Crystal record: CaHgAs (C2/m)

This crystal was modelled from CaZnAs (C2/m) by replacing Zn by Hg.

Our DFT code relaxed the cell in HSE06, with our DFT code's soft PAW datasets, plane waves to 420 eV, Gaussian smearing of 0.02 eV. That geometry also served for SCAN (GPAW). A copy was also relaxed with r2SCAN (our DFT code) and the machine-learned potential SevenNet-l3i5+D3(BJ).

Computing times, on virtual CPUs of a shared AMD EPYC server
Method | k-points | One run
HSE06 (our DFT code) | 7×7×4 | 47 s on 4 CPUs
r2SCAN (our DFT code) | 7×7×4 | 53 s on 1 CPU
SCAN (GPAW) | 7×7×4 | not given
OFR2 (VASP) | 7×7×4 | not given
HISS (our DFT code) | 4×4×3 | 60 s on 1 CPU
SevenNet-l3i5+D3(BJ) | n/a | under 1 s on 1 CPU
One run is the wall time to compute the 6-atom cell from scratch, at fixed geometry with those k-points, plus any analysis of its bands, orbitals and charges, which differs between methods. Semilocal runs correct the energies, forces and stresses of HISS (our DFT code) for a coarse k-mesh, and a single run's time leaves them out.

Spin-orbit coupling is left out of the properties listed below, though the crystal holds Hg.

The crystal is monoclinic (C2/m). Its primitive cell in POSCAR format:
CaHgAs
1.0
5.1531 -2.1775 -0.0259
5.1531 2.1775 -0.0259
-1.2397 0 6.9166
Ca Hg As
2 2 2
Direct
0.1182 0.1182 0.2915
0.8818 0.8818 0.7085
0.3869 0.3869 0.0808
0.6131 0.6131 0.9192
0.1777 0.1777 0.7203
0.8223 0.8223 0.2797

Property | Method and value
Band gap (eV) | HSE06 gives 0.59, r2SCAN gives 0.34, SCAN gives 0.28
Formation energy (eV/atom) | HSE06 gives −0.754, r2SCAN gives −0.792, SevenNet-l3i5+D3(BJ) gives −0.668
Volume per atom (Å³) | HSE06 gives 25.85, r2SCAN gives 25.70, SevenNet-l3i5+D3(BJ) gives 25.03
Bulk modulus (GPa) | HSE06 gives 49, r2SCAN gives 50, SevenNet-l3i5+D3(BJ) gives 47
Harmonic-mean electron mass (m_e) | r2SCAN gives 0.176
Harmonic-mean hole mass (m_e) | r2SCAN gives 0.33
Shear modulus (GPa) | HSE06 gives 23, r2SCAN gives 23, SevenNet-l3i5+D3(BJ) gives 14
Debye temperature from elasticity (K) | HSE06 gives 209, r2SCAN gives 207, SevenNet-l3i5+D3(BJ) gives 160

In HSE06 the gap is indirect.

At 0 K, PBEsol in our DFT code finds no imaginary vibration at the zone centre.